Crystal record: NiSc2SiO6 (R-3)

NiSc2SiO6 was derived from MgY2GeO6 (R-3) by replacing Mg by Ni, then replacing Ge by Si, then replacing Y by Sc.

Our DFT code relaxed the cell in HSE06, with our DFT code's soft PAW datasets, plane waves to 420 eV, Gaussian smearing of 0.02 eV, and energies, forces and stresses corrected to twice the k-points along each axis by r2SCAN's change. That geometry also served for PBEsol+SOC (VASP). A copy was also relaxed with r2SCAN (our DFT code).

Computing times, on virtual CPUs of a shared Intel Xeon server
Method | k-points | One run
HSE06 (our DFT code) | 4×4×4 | 99 s on 2 CPUs
r2SCAN (our DFT code) | 6×6×6 | 2 min on 1 CPU
PBEsol+SOC (VASP) | 6×6×6 | not given
SCAN (VASP) | 6×6×6 | not given
TASK (GPAW) | 6×6×6 | not given
DD-r2SCANH (VASP) | 4×4×4 | not given
PBEsol+DMFT (w2dynamics) | 8×8×8 | not given
One run is the wall time to compute the 10-atom cell from scratch, at fixed geometry with those k-points, plus any analysis of its bands, orbitals and charges, which differs between methods. One run of DD-r2SCANH (VASP) leaves out the run for its permittivity. Semilocal runs correct the energies, forces and stresses of HSE06 (our DFT code) for a coarse k-mesh, and a single run's time leaves them out. DMFT's k-points and times are for primitive cells, which can have fewer atoms, and one run covers its bands and all the iterations of its loop.

Bulk NiSc2SiO6 was computed with parallel spins. At its relaxed geometry under PBEsol, the lower of two antiparallel starts ends within 15 meV per magnetic atom, so the true order is left open.

The crystal is trigonal (R-3). Its primitive cell in fractional coordinates:
a, b, c = 5.183, 5.183, 5.183 Å; α, β, γ = 60°, 60°, 60°
O 0.2932 0.6146 0.844
O 0.7068 0.3854 0.156
O 0.844 0.2932 0.6146
O 0.156 0.7068 0.3854
O 0.6146 0.844 0.2932
O 0.3854 0.156 0.7068
Ni 0 0 0
Si 0.5 0.5 0.5
Sc 0.2804 0.2804 0.2804
Sc 0.7196 0.7196 0.7196

Sc has 6 O at 2.04 to 2.24 Å; Si has 6 O at 1.79 Å; Ni has 6 O at 2.07 Å.

Band gap (eV): HSE06 gives 5.48, r2SCAN gives 3.13, PBEsol+SOC gives 1.47
Formation energy (eV/atom): HSE06 gives −2.922, r2SCAN gives −2.948
Spin moment per atom (μB): HSE06 gives 0.20, r2SCAN gives 0.20, PBEsol+SOC gives 0.20
Volume per atom (Å³): HSE06 gives 9.84, r2SCAN gives 9.81

Dynamical mean-field theory (PBEsol+DMFT in w2dynamics; U = 8.9 eV and J = 0.93 eV on Ni d; a static U of 8 eV on O p) describes the paramagnet at 600 K. Such results depend on U and J, and a gap is typically 0.6 eV off. The paramagnet is an insulator, whose states are 58% Ni d just below the gap and 14% just above. It has a gap of about 4.9 eV and unscreened d moments of up to 1.9 μB.

At 0 K, HSE06 finds no imaginary vibration at the zone centre.